Crystal record: CoAuGe2 (Pmn21)

The starting structure is that of PdGe (Pnma), with Pd replaced by equal parts of Co and Au in one ordered arrangement.

GPAW relaxed the cell in PBE, with GPAW's PBE PAW data sets, plane waves to 650 eV, Gaussian smearing of 0.1 eV. A copy was also relaxed with the machine-learned potential MACE-MPA-0.

Computing times, on virtual CPUs of a shared server
Method | k-points | One run
PBE (GPAW) | 10×7×6 | 96 s on 6 CPUs
MACE-MPA-0 | n/a | under 1 s on 1 CPU
One run is the wall time to compute the 8-atom cell from scratch, at fixed geometry with those k-points, plus any analysis of its bands, orbitals and charges, which differs between methods.

The density of states is a broadened average over interpolated bands, and can be 20% or more from the value at the Fermi level itself. The properties listed below are for a state with no moment on Co.

Method | Formation energy (eV/atom) | Volume per atom (Å³) | Bulk modulus (GPa) | Density of states at E_F (states/eV per atom)
PBE | 0.014 | 16.05 | n/a | 0.43
MACE-MPA-0 | 0.017 | 15.99 | 96 | n/a

It has no band gap in PBE, and the states at the Fermi level are mainly Co d.

At 0 K, MACE-MPA-0 finds a vibration that is very soft or unstable.

data_CoAuGe2
_symmetry_space_group_name_H-M 'Pmn21'
_symmetry_Int_Tables_number 31
_cell_length_a 3.641
_cell_length_b 5.736
_cell_length_c 6.147
_cell_angle_alpha 90
_cell_angle_beta 90
_cell_angle_gamma 90
loop_
_atom_site_label
_atom_site_fract_x
_atom_site_fract_y
_atom_site_fract_z
Co1 0 0.7491 0.8065
Ge1 0 0.9503 0.4154
Ge2 0 0.4086 0.094
Au1 0 0.2729 0.6842